Ti4IrCu3 (P4mm)

Ti4IrCu3 was derived from Ti4CoCu3 (P4mm; itself made from TiCu by substitution) by replacing Co by Ir.

How was it computed?
r2SCAN: meta-GGA DFT (our DFT code), gave the structure
HSE06: hybrid DFT (our DFT code), relaxed for itself
PBEsol: plane-wave DFT (our DFT code), relaxed for itself
MACE-MPA-0: machine-learned potential, relaxed for itself

Computing times, on virtual CPUs of a shared AMD EPYC server
Method | k-points | One run
r2SCAN (our DFT code) | 9×9×7 | 91 s on 1 CPU
PBEsol (our DFT code) | 9×9×7 | 55 s on 1 CPU
r2SCAN-L (VASP) | 9×9×7 | not given
LAK (VASP) | 9×9×7 | not given
HSE06 (our DFT code) | 7×7×6 | 58 s on 6 CPUs
MACE-MPA-0 | n/a | under 1 s on 1 CPU
PBEsol+DMFT (w2dynamics) | 10×10×8 | not given
One run is the wall time to compute the 8-atom cell from scratch, at fixed geometry with those k-points, plus any analysis of its bands, orbitals and charges, which differs between methods. DMFT's k-points and times are for primitive cells, which can have fewer atoms, and one run covers its bands and all the iterations of its loop.

HSE06 tends to make a metal's bands too wide and its moments too large, so a GGA is often nearer to measurement. The density of states is a broadened average over interpolated bands, and can be 20% or more from the value at the Fermi level itself.

Where are the atoms?
The crystal is tetragonal (P4mm). Its primitive cell in POSCAR format:
Ti4IrCu3
1.0
4.3878 0 0
0 4.3878 0
0 0 5.9976
Ti Ir Cu
4 1 3
Direct
0 0.5 0.6461
0.5 0.5 0.3542
0.5 0 0.6461
0 0 0.353
0 0 0.8687
0 0.5 0.1178
0.5 0.5 0.8963
0.5 0 0.1178

What does the calculation predict?
Property | r2SCAN | HSE06 | PBEsol | MACE-MPA-0
Formation energy (eV/atom) | −0.288 | −0.284 | −0.267 | −0.276
Volume per atom (Å³) | 14.43 | 14.52 | 14.13 | 14.67
Bulk modulus (GPa) | n/a | n/a | 161 | 149
Density of states at E_F (states/eV per atom) | 0.67 | 0.49 | 0.70 | n/a
Shear modulus (GPa) | n/a | n/a | 63 | 52
Debye temperature from elasticity (K) | n/a | n/a | 376 | 347
Highest phonon at Γ (cm⁻¹) | 305 | n/a | 306 | 275

It has no band gap in r2SCAN, and the states at the Fermi level are mainly Ti d. It has none in HSE06 either. Dynamical mean-field theory (PBEsol+DMFT in w2dynamics; U = 3.7 eV and J = 0.57 eV on Ti d) describes the paramagnet at 600 K. Such results depend on U and J. The paramagnet is a Fermi liquid. It has a mass enhancement of 1.1 and no large unscreened d moment.

What is known of its stability?
At 0 K, r2SCAN finds no imaginary vibration at the zone centre.